Relaxed structures from a DFT study of Si (Fd-3m) with N on 3.12% of the Si sites (1.5×10²¹ cm⁻³); periodic array of neutral dopants, at the undoped r2SCAN lattice

They can include metastable forms, forms that only their symmetry keeps from distorting, and reference structures, such as a clean host or a free molecule. Many lattices were held, and may come from another functional.

A doped cell (Si31N, net moment 1 μB), relaxed in r2SCAN on the undoped crystal's lattice:
{"group": "R3m", "cell": {"a": 15.399, "c": 9.43}, "sites": [["N", "3a", 0, 0, 0.1911], ["Si", "3a", 0, 0, 0.5179], ["Si", "9b", 0.0015, 0.5008, 0.502], ["Si", "9b", 0.0016, 0.5008, 0.2509], ["Si", "9b", 0.0691, 0.1382, 0.1657], ["Si", "9b", 0.0821, 0.1642, 0.9176], ["Si", "9b", 0.1678, 0.0839, 0.8333], ["Si", "9b", 0.1689, 0.0845, 0.584], ["Si", "18c", 0.0835, 0.4128, 0.1652], ["Si", "18c", 0.0925, 0.4247, 0.9151]]}

A doped cell (Si31N), relaxed in r2SCAN on the undoped crystal's lattice:
{"group": "I-43m", "cell": {"a": 10.889}, "sites": [["N", "2a", 0, 0, 0], ["Si", "6b", 0, 0, 0.5], ["Si", "8c", 0.1083, 0.1083, 0.8917], ["Si", "24g", 0.0011, 0.2441, 0.2441], ["Si", "24g", 0.125, 0.372, 0.628]]}
